Cs2CaPbBr6 (Fm-3m)

The starting structure is a calculated one from the Alexandria database (agm004469975).

Method
We optimised the atoms and lattice with plane-wave HSE06 in VASP, keeping the symmetry. We then ran rSCAN (GPAW) on the result. For comparison we relaxed it with r2SCAN (VASP) and the machine-learned potential PET-OMAD-S.

Computing times, on virtual CPUs of a shared Intel Xeon server
Method | k-points | One run
HSE06 (VASP) | 2×2×2 | not given
r2SCAN (VASP) | 4×4×4 | not given
rSCAN (GPAW) | 4×4×4 | 9.6 min on 2 CPUs
TASK (GPAW) | 4×4×4 | 6 min on 2 CPUs
B3LYP (VASP) | 2×2×2 | not given
PET-OMAD-S | n/a | 1.1 s on 1 CPU
One run is the wall time to compute the 10-atom cell from scratch, at fixed geometry with those k-points, plus any analysis of its bands, orbitals and charges, which differs between methods. Semilocal runs correct the energies, forces and stresses of HSE06 (VASP) and B3LYP (VASP) for a coarse k-mesh, and a single run's time leaves them out.

A machine-learned potential finds that this structure, once disturbed, distorts and gains at least 9 meV per atom. Spin-orbit coupling is left out of the properties listed below, though the crystal holds Pb. The formation energy's elemental references include the Br2 molecule. The HSE06 k-mesh is coarse, which can put its gap about 0.05 eV off.

Properties
Property | HSE06 | r2SCAN | PET-OMAD-S | rSCAN
Band gap (eV) | 4.65 | 4.24 | n/a | 4.16
Formation energy (eV/atom) | −1.816 | −1.973 | −1.738 | n/a
Volume per atom (Å³) | 40.31 | 39.68 | 38.40 | n/a
Harmonic-mean electron mass (m_e) | 0.439 | 0.464 | n/a | n/a
Harmonic-mean hole mass (m_e) | 1.22 | 1.18 | n/a | n/a

In HSE06 the gap is direct; the valence edge is mainly Br p and Pb s; the conduction edge is mainly Pb p.

Stability
At 0 K, PET-OMAD-S finds it unstable, with imaginary vibration at the zone centre (down to 30i cm⁻¹).

Structure
Cubic, Fm-3m (No. 225), with a = 11.726 Å
Ca 4a (0, 0, 0)
Br 24e (0, 0, 0.2450)
Cs 8c (1/4, 1/4, 1/4)
Pb 4b (0, 0, 1/2)

Ca has 6 Br at 2.87 Å; Pb has 6 Br at 2.99 Å.